Computed properties of Ti5N (C2/c)

This crystal was derived from Ti5O (C2/c) by replacing O by N.

Structure relaxed by r2SCAN in our DFT code. Also run on that structure: the hybrid HSE06 (our DFT code). Relaxed separately: PBEsol (our DFT code) and the machine-learned potential MACE-MPA-0.

Computing times, on virtual CPUs of a shared AMD EPYC server
Method | k-points | One run
r2SCAN (our DFT code) | 8×8×5 | 2.5 min on 1 CPU
r2SCAN (VASP) | 8×8×5 | not given
PBEsol (our DFT code) | 8×8×5 | 91 s on 1 CPU
OFR2 (VASP) | 8×8×5 | not given
r2SCAN+rVV10 (our DFT code) | 8×8×5 | 91 s on 1 CPU
HSE06 (our DFT code) | 8×8×5 | 75 s on 12 CPUs
HSE12 (our DFT code) | 8×8×5 | 1.8 min on 12 CPUs
MACE-MPA-0 | n/a | under 1 s on 1 CPU
PBEsol+DMFT (w2dynamics) | 8×8×4 | not given
One run is the wall time to compute the 12-atom cell from scratch, at fixed geometry with those k-points, plus any analysis of its bands, orbitals and charges, which differs between methods. DMFT's k-points and times are for primitive cells, which can have fewer atoms, and one run covers its bands and all the iterations of its loop.

HSE06 tends to make a metal's bands too wide and its moments too large, so a GGA is often nearer to measurement. The density of states is a broadened average over interpolated bands, and can be 20% or more from the value at the Fermi level itself.

data_Ti5N
_symmetry_space_group_name_H-M 'C2/c'
_symmetry_Int_Tables_number 15
_cell_length_a 9.952
_cell_length_b 5.126
_cell_length_c 7.581
_cell_angle_alpha 90
_cell_angle_beta 111.04
_cell_angle_gamma 90
loop_
_atom_site_label
_atom_site_fract_x
_atom_site_fract_y
_atom_site_fract_z
N1 0 0 0
Ti1 0 0.1584 0.25
Ti2 0.3974 0.1732 0.05
Ti3 0.3014 0.3376 0.3542

At 0 K, PBEsol finds no imaginary vibration at the zone centre.

Formation energy (eV/atom): r2SCAN gives −0.721, PBEsol gives −0.710, MACE-MPA-0 gives −0.648
Volume per atom (Å³): r2SCAN gives 15.04, PBEsol gives 14.62, MACE-MPA-0 gives 14.97
Bulk modulus (GPa): MACE-MPA-0 gives 137
Density of states within 0.4 eV of E_F (states/eV per atom): r2SCAN gives 0.82, HSE06 gives 0.47, PBEsol gives 0.93

It has no band gap in r2SCAN, and the states at the Fermi level are mainly Ti d. It has none in HSE06 or HSE12 either. Dynamical mean-field theory (PBEsol+DMFT in w2dynamics; U = 4.6 eV and J = 0.57 eV on Ti d; a static U of 6 eV on N p) describes the paramagnet at 600 K. Such results depend on U and J, and some true Mott insulators stay metals. The paramagnet is a Fermi liquid. It has a mass enhancement of 1.2 and no large unscreened d moment.